Relaxed structures: MgInAlO4

One point defect at a time was put into MgInAlO4: Mg vacancy; In vacancy; O interstitial. The perfect cell has 28 atoms. Its lattice was held, and the atoms relaxed.

A neutral Mg vacancy in MgInAlO4 (Imma), 28-atom cell, spin-polarized, relaxed in r2SCAN (VASP):
27
Lattice="-5.9186 0 0 0 -6.1285 0 0 0 8.5991" pbc="T T T"
O -4.424 -1.532 0.189
O -1.494 -1.532 0.189
Mg -2.959 -4.596 1.071
O -2.959 -2.854 2.129
O 0 -2.633 2.102
Al -4.361 -1.532 2.123
Al -1.557 -1.532 2.123
O 0 -0.431 2.102
O -2.959 -0.21 2.129
O -4.392 -1.532 4.057
O -1.527 -1.532 4.057
In -2.959 -3.062 4.309
In -2.959 -0.002 4.309
O -4.365 -4.596 4.614
O -1.554 -4.596 4.614
Mg 0 -1.532 5.275
O 0 -5.918 6.434
O 0 -3.274 6.434
O -2.959 -5.926 6.501
Al -4.419 -4.596 6.492
Al -1.499 -4.596 6.492
O -2.959 -3.266 6.501
Mg -2.959 -1.532 7.524
O -4.467 -4.596 8.4
O -1.452 -4.596 8.4
In 0 -3.044 8.581
In 0 -0.021 8.581

A neutral Mg vacancy in MgInAlO4 (Imma), 28-atom cell, spin-polarized, relaxed in PBEsol (VASP):
27
Lattice="-5.9263 0 0 0 -6.129 0 0 0 8.6157" pbc="T T T"
O -4.428 -1.532 0.194
O -1.498 -1.532 0.194
Mg -2.963 -4.597 1.075
O -2.963 -2.858 2.134
O 0 -2.636 2.107
Al -4.364 -1.532 2.129
Al -1.562 -1.532 2.129
O 0 -0.428 2.107
O -2.963 -0.207 2.134
O -4.393 -1.532 4.065
O -1.533 -1.532 4.065
In -2.963 -6.115 4.317
In -2.963 -3.078 4.317
O -4.391 -4.597 4.617
O -1.535 -4.597 4.617
Mg 0 -1.532 5.292
O -2.963 -5.928 6.511
O 0 -5.928 6.456
Al -4.431 -4.597 6.492
Al -1.496 -4.597 6.492
O -2.963 -3.265 6.511
O 0 -3.265 6.456
Mg -2.963 -1.532 7.532
O -4.472 -4.597 8.415
O -1.455 -4.597 8.415
In 0 -3.045 8.599
In 0 -0.02 8.599

A neutral In vacancy in MgInAlO4 (Imma), 28-atom cell, spin-polarized, relaxed in r2SCAN (VASP):
{"group": "P2/m", "cell": {"a": 6.128, "b": 5.919, "c": 8.599, "beta": 90.0}, "sites": [["Al", "4o", 0.2495, 0.2477, 0.2471], ["In", "1d", 0.5, 0, 0], ["In", "1f", 0, 0.5, 0.5], ["In", "1h", 0.5, 0.5, 0.5], ["Mg", "2m", 0.2544, 0, 0.6232], ["Mg", "2n", 0.2379, 0.5, 0.8808], ["O", "2m", 0.0445, 0, 0.2608], ["O", "2m", 0.4684, 0, 0.2517], ["O", "2n", 0.0364, 0.5, 0.2511], ["O", "2n", 0.4717, 0.5, 0.2504], ["O", "4o", 0.2499, 0.2508, 0.4724], ["O", "4o", 0.2578, 0.2536, 0.0326]]}

A neutral O interstitial in MgInAlO4 (Imma), 28-atom cell, relaxed in r2SCAN (VASP):
29
Lattice="-5.9186 0 0 0 -6.1285 0 0 0 8.5991" pbc="T T T"
In -0.037 -0.021 0.052
O -4.499 -1.544 0.27
O -1.494 -1.544 0.27
Mg -2.996 -4.616 1.037
O -2.996 -2.891 2.124
O -0.037 -2.903 2.15
O -2.996 -0.227 2.139
Al -4.482 -1.562 2.154
Al -1.511 -1.562 2.154
O -0.037 -0.237 2.188
Mg -0.037 -4.636 3.247
O -4.463 -1.575 4.042
O -1.529 -1.575 4.042
In -2.996 -3.113 4.257
In -2.996 -0.051 4.293
O -4.456 -4.646 4.518
O -1.537 -4.646 4.518
Mg -0.037 -1.67 5.344
O -0.037 -6.034 6.443
Al -4.561 -4.682 6.435
Al -1.432 -4.682 6.435
O -0.037 -3.416 6.432
O -2.996 -5.792 6.458
O -3.755 -2.917 6.456
O -2.238 -2.917 6.456
Mg -2.996 -1.389 7.625
O -4.496 -4.648 8.371
O -1.497 -4.648 8.371
In -0.037 -3.085 8.579

A neutral O interstitial in MgInAlO4 (Imma), 28-atom cell, relaxed in PBEsol (VASP):
29
Lattice="-5.9263 0 0 0 -6.129 0 0 0 8.6157" pbc="T T T"
In -0.037 -0.022 0.052
O -4.504 -1.547 0.269
O -1.496 -1.547 0.269
Mg -3 -4.617 1.046
O -3 -2.893 2.129
O -3 -0.227 2.143
O -0.037 -2.905 2.153
Al -4.488 -1.563 2.159
Al -1.513 -1.563 2.159
O -0.037 -0.236 2.191
Mg -0.037 -4.635 3.248
O -4.471 -1.575 4.051
O -1.53 -1.575 4.051
In -3 -3.114 4.265
In -3 -0.052 4.3
O -4.462 -4.647 4.526
O -1.538 -4.647 4.526
Mg -0.037 -1.667 5.361
Al -4.565 -4.683 6.447
Al -1.436 -4.683 6.447
O -0.037 -3.406 6.446
O -0.037 -6.034 6.456
O -3 -5.796 6.469
O -3.761 -2.917 6.467
O -2.24 -2.917 6.466
Mg -3 -1.383 7.637
O -4.5 -4.65 8.387
O -1.5 -4.65 8.387
In -0.037 -3.087 8.598
